Hexagonal Ba3Cr2WO9 from first principles

The starting structure is Materials Project mp-541512.

Method
VASP relaxed the atoms and the lattice in PBE+U, with PBE PAW potentials (O, Cr_pv, Ba_sv_GW, W_sv), a 520 eV cutoff, Gaussian smearing of 0.05 eV, U = 3.7 eV on Cr d, U = 6.2 eV on W d and 5×5×2 k-points along the computed cell's own vectors. r2SCAN was run once at that geometry, with no U, from the same starting spins. Its potential for Cr has the 3p shell in the core. The spins are collinear and spin–orbit coupling is left out, so no moment has an orbital part. An atom's moment is the part within a sphere round it, so the atoms' moments needn't add up to the cell's. In a test, such moments on V to Ni lay typically 0.2 to 0.4 μB from measured ordered moments. In a test, a search of spin orders like the one below ended with antiparallel spins for three in four known antiferromagnets, and with parallel ones for seven in eight ferromagnets.

Computing times, on virtual CPUs of a shared Intel Xeon server
Method | k-points | Work | Runs | Total CPU time
PBE+U (VASP) | 5×5×2 | 1 cell of 30 atoms, relaxed | 7 | 7 h
r2SCAN (VASP) | 5×5×2 | 1 cell of 30 atoms, fixed geometry | 1 | 71 min
A total includes any relaxation, mostly from another method's geometry, and further runs for band edges, spin states, other properties or references, whose cells and meshes can differ.

The PBE+U formation energy is against the pure elements, each relaxed by the same method but with no U on Cr or W. It includes the fitted corrections of Wang et al. (2021) that the Materials Project uses: −0.687 eV for each O, −1.999 eV for each Cr and −4.438 eV for each W. In a test on known compounds, such values lay typically 0.05 eV per atom from measured enthalpies, and over 0.18 in one case of ten. It doesn't show whether the crystal is stable against other compounds.

Structure
The crystal is hexagonal (P63/mmc). Its 30-atom cell in POSCAR format:
Ba3Cr2WO9
1.0
5.7828 0 0
-2.8914 5.0081 0
0 0 14.2512
O Cr Ba W
18 4 6 2
Direct
0.4851 0.9702 0.75
0.0298 0.5149 0.75
0.4851 0.5149 0.75
0.5149 0.0298 0.25
0.9702 0.4851 0.25
0.5149 0.4851 0.25
0.8397 0.6795 0.0785
0.3205 0.1603 0.4215
0.8397 0.1603 0.4215
0.8397 0.1603 0.0785
0.3205 0.1603 0.0785
0.1603 0.3205 0.9215
0.6795 0.8397 0.9215
0.1603 0.8397 0.9215
0.8397 0.6795 0.4215
0.1603 0.8397 0.5785
0.1603 0.3205 0.5785
0.6795 0.8397 0.5785
0.6667 0.3333 0.3405
0.3333 0.6667 0.8405
0.6667 0.3333 0.1595
0.3333 0.6667 0.6595
0 0 0.75
0 0 0.25
0.6667 0.3333 0.8956
0.6667 0.3333 0.6044
0.3333 0.6667 0.1044
0.3333 0.6667 0.3956
0 0 0.5
0 0 0

Spin moments in μB, in the same order of atoms:
PBE+U: 0.00 0.00 0.00 0.00 0.00 0.00 0.00 0.00 0.00 0.00 0.00 0.00 0.00 0.00 0.00 0.00 0.00 0.00 2.88 2.88 −2.88 −2.88 0.00 0.00 0.00 0.00 0.00 0.00 0.00 0.00
r2SCAN: 0.00 0.00 0.00 0.00 0.00 0.00 0.00 0.00 0.00 0.00 0.00 0.00 0.00 0.00 0.00 0.00 0.00 0.00 2.76 2.76 −2.76 −2.76 0.00 0.00 0.00 0.00 0.00 0.00 0.00 0.00

Results
Property | Method and value
Net spin moment of the 30-atom cell | PBE+U gives 0.00 μB, r2SCAN gives 0.00 μB
Formation energy | PBE+U gives −2.804 eV/atom
Volume | PBE+U gives 13.76 Å³ per atom

In PBE+U the state given has antiparallel spins that cancel, and a gap at the computed k-points. Its spins started with sizes of 4 μB on Cr. The crystal was first relaxed from a start with parallel spins, and two other patterns of signs were then tried at that geometry. The lower lay 31 meV per atom of Cr below the first state, so it was relaxed in its turn and is the one given. The first had parallel spins, with a net moment of 12.00 μB for this cell. An order that wasn't tried may lie lower. The relaxation kept the symmetry of the atoms and their starting spins. Any distortions of under 0.02 Å were then averaged out.